Relaxed structures: SnFBr

In SnFBr, every Sn atom was replaced by Ge or Pb. Each began in the structure of SnFBr, and the atoms and the lattice relaxed within its symmetry.

SnFBr (P21/m), relaxed in rVV10:
{"group": "P2_1/m", "cell": {"a": 6.113, "b": 4.436, "c": 6.344, "beta": 114.78}, "sites": [["Br", "2e", 0.3098, 0.25, 0.7163], ["F", "2e", 0.0531, 0.25, 0.1215], ["Sn", "2e", 0.1477, 0.75, 0.2766]]}

GeFBr (P21/m), unstable to distortion according to a learned potential, relaxed in rVV10:
{"group": "P2_1/m", "cell": {"a": 5.764, "b": 4.284, "c": 6.06, "beta": 112.95}, "sites": [["Br", "2e", 0.3137, 0.25, 0.7069], ["F", "2e", 0.0509, 0.25, 0.1174], ["Ge", "2e", 0.1185, 0.75, 0.2584]]}

GeFBr (P21/m), unstable to distortion according to a learned potential, relaxed in r2SCAN+rVV10:
{"group": "P2_1/m", "cell": {"a": 5.91, "b": 4.285, "c": 5.962, "beta": 110.9}, "sites": [["Br", "2e", 0.2831, 0.25, 0.711], ["F", "2e", 0.0426, 0.25, 0.1109], ["Ge", "2e", 0.1132, 0.75, 0.2459]]}

PbFBr (Cmcm), relaxed in rVV10:
{"group": "Cmcm", "cell": {"a": 6.145, "b": 11.735, "c": 4.529}, "sites": [["Br", "4c", 0, 0.3537, 0.25], ["F", "4c", 0, 0.0626, 0.25], ["Pb", "4c", 0, 0.1424, 0.75]]}

GeFBr (P21/m), held on the lattice of SnFBr, relaxed in rVV10:
{"group": "P2_1/m", "cell": {"a": 6.114, "b": 4.437, "c": 6.343, "beta": 114.78}, "sites": [["Br", "2e", 0.2897, 0.25, 0.715], ["F", "2e", 0.0543, 0.25, 0.1114], ["Ge", "2e", 0.1028, 0.75, 0.2458]]}

GeFBr (P21/m), held on the lattice of SnFBr, relaxed in r2SCAN+rVV10:
{"group": "P2_1/m", "cell": {"a": 6.188, "b": 4.343, "c": 6.363, "beta": 117.54}, "sites": [["Br", "2e", 0.2606, 0.25, 0.7356], ["F", "2e", 0.1106, 0.75, 0.0458], ["Ge", "2e", 0.2504, 0.25, 0.1106]]}
